Relaxed structures: Zr6InAl

In Zr6InAl, one In atom in 4 was replaced by Zn or Pb. All runs used one cell of 32 atoms, in which the atoms and the lattice relaxed.

Zr6InAl (P4/mmm), relaxed in r2SCAN (VASP):
{"group": "P4/mmm", "cell": {"a": 4.421, "c": 8.844}, "sites": [["Al", "1d", 0.5, 0.5, 0.5], ["In", "1c", 0.5, 0.5, 0], ["Zr", "1a", 0, 0, 0], ["Zr", "1b", 0, 0, 0.5], ["Zr", "4i", 0, 0.5, 0.2566]]}

Zn substituting for In in Zr6InAl (P4/mmm), 1 in 4, relaxed in r2SCAN (VASP):
{"group": "I4/mmm", "cell": {"a": 8.812, "c": 17.627}, "sites": [["Al", "4d", 0, 0.5, 0.25], ["Al", "4e", 0, 0, 0.2499], ["In", "2b", 0, 0, 0.5], ["In", "4c", 0, 0.5, 0], ["Zn", "2a", 0, 0, 0], ["Zr", "8f", 0.25, 0.25, 0.25], ["Zr", "8h", 0.2464, 0.2464, 0], ["Zr", "16n", 0, 0.2476, 0.1271], ["Zr", "16n", 0, 0.2503, 0.3721]]}

Zn substituting for In in Zr6InAl (P4/mmm), 1 in 4, relaxed in PBEsol (VASP):
{"group": "I4/mmm", "cell": {"a": 8.712, "c": 17.434}, "sites": [["Al", "4d", 0, 0.5, 0.25], ["Al", "4e", 0, 0, 0.25], ["In", "2b", 0, 0, 0.5], ["In", "4c", 0, 0.5, 0], ["Zn", "2a", 0, 0, 0], ["Zr", "8f", 0.25, 0.25, 0.25], ["Zr", "8h", 0.2464, 0.2464, 0], ["Zr", "16n", 0, 0.2476, 0.1269], ["Zr", "16n", 0, 0.2504, 0.3724]]}

Pb substituting for In in Zr6InAl (P4/mmm), 1 in 4, relaxed in r2SCAN (VASP):
{"group": "I4/mmm", "cell": {"a": 8.846, "c": 17.731}, "sites": [["Al", "4d", 0, 0.5, 0.25], ["Al", "4e", 0, 0, 0.2497], ["In", "2a", 0, 0, 0], ["In", "4c", 0, 0.5, 0], ["Pb", "2b", 0, 0, 0.5], ["Zr", "8f", 0.25, 0.25, 0.25], ["Zr", "8h", 0.2489, 0.2489, 0], ["Zr", "16n", 0, 0.2503, 0.1284], ["Zr", "16n", 0, 0.2511, 0.371]]}

Pb substituting for In in Zr6InAl (P4/mmm), 1 in 4, relaxed in PBEsol (VASP):
{"group": "I4/mmm", "cell": {"a": 8.741, "c": 17.555}, "sites": [["Al", "4d", 0, 0.5, 0.25], ["Al", "4e", 0, 0, 0.2503], ["In", "2b", 0, 0, 0.5], ["In", "4c", 0, 0.5, 0], ["Pb", "2a", 0, 0, 0], ["Zr", "8f", 0.25, 0.25, 0.25], ["Zr", "8h", 0.2489, 0.2489, 0.5], ["Zr", "16n", 0, 0.2502, 0.3718], ["Zr", "16n", 0, 0.2509, 0.1288]]}
